Relaxed structures: SbTe

In SbTe, every Sb atom was replaced by Nb or Bi. Each began in the structure of SbTe, and the atoms and the lattice relaxed within its symmetry.

SbTe (P-3m1), relaxed in rVV10:
{"group": "P-3m1", "cell": {"a": 4.407, "c": 24.173}, "sites": [["Sb", "2c", 0, 0, 0.1263], ["Sb", "2d", "1/3", "2/3", 0.2922], ["Sb", "2d", "1/3", "2/3", 0.532], ["Te", "2c", 0, 0, 0.3632], ["Te", "2d", "1/3", "2/3", 0.0557], ["Te", "2d", "1/3", "2/3", 0.7904]]}

NbTe (P-3m1), unstable to distortion according to a learned potential, relaxed in rVV10:
{"group": "P-3m1", "cell": {"a": 3.519, "c": 26.47}, "sites": [["Nb", "2c", 0, 0, 0.1405], ["Nb", "2d", "1/3", "2/3", 0.3024], ["Nb", "2d", "1/3", "2/3", 0.5349], ["Te", "2c", 0, 0, 0.3782], ["Te", "2d", "1/3", "2/3", 0.0674], ["Te", "2d", "1/3", "2/3", 0.7776]]}

BiTe (P-3m1), relaxed in rVV10:
{"group": "P-3m1", "cell": {"a": 4.524, "c": 24.583}, "sites": [["Bi", "2c", 0, 0, 0.1248], ["Bi", "2d", "1/3", "2/3", 0.2912], ["Bi", "2d", "1/3", "2/3", 0.5342], ["Te", "2c", 0, 0, 0.3619], ["Te", "2d", "1/3", "2/3", 0.0551], ["Te", "2d", "1/3", "2/3", 0.7914]]}

BiTe (P-3m1), held on the lattice of SbTe, relaxed in rVV10:
{"group": "P-3m1", "cell": {"a": 4.407, "c": 24.173}, "sites": [["Bi", "2c", 0, 0, 0.1236], ["Bi", "2d", "1/3", "2/3", 0.2919], ["Bi", "2d", "1/3", "2/3", 0.5355], ["Te", "2c", 0, 0, 0.365], ["Te", "2d", "1/3", "2/3", 0.0515], ["Te", "2d", "1/3", "2/3", 0.7917]]}
